Relaxed structures: MgZnO2

Biaxial strain was applied to MgZnO2 in the (0001) plane. Positive strain is tensile. The atoms and the rest of the lattice relaxed, so that the only stress is the imposed one.

MgZnO2 (P3m1), +0.8% biaxial strain in the (0001) plane, relaxed in PBE (VASP):
{"group": "P3m1", "cell": {"a": 3.326, "c": 5.164}, "sites": [["Mg", "1a", 0, 0, 0.9921], ["O", "1a", 0, 0, 0.381], ["O", "1b", "1/3", "2/3", 0.8887], ["Zn", "1b", "1/3", "2/3", 0.4988]]}

MgZnO2 (P3m1), +1.6% biaxial strain in the (0001) plane, relaxed in PBE (VASP):
{"group": "P3m1", "cell": {"a": 3.353, "c": 5.117}, "sites": [["Mg", "1a", 0, 0, 0.9901], ["O", "1a", 0, 0, 0.3832], ["O", "1b", "1/3", "2/3", 0.8907], ["Zn", "1b", "1/3", "2/3", 0.4966]]}

MgZnO2 (P3m1), +2.4% biaxial strain in the (0001) plane, relaxed in PBE (VASP):
{"group": "P3m1", "cell": {"a": 3.379, "c": 5.063}, "sites": [["Mg", "1a", 0, 0, 0.9877], ["O", "1a", 0, 0, 0.386], ["O", "1b", "1/3", "2/3", 0.893], ["Zn", "1b", "1/3", "2/3", 0.4939]]}

MgZnO2 (P3m1), +2.4% biaxial strain in the (0001) plane, other dimensions held, relaxed in PBE (VASP):
{"group": "P3m1", "cell": {"a": 3.379, "c": 5.208}, "sites": [["Mg", "1a", 0, 0, 0.9917], ["O", "1a", 0, 0, 0.3818], ["O", "1b", "1/3", "2/3", 0.8887], ["Zn", "1b", "1/3", "2/3", 0.4984]]}
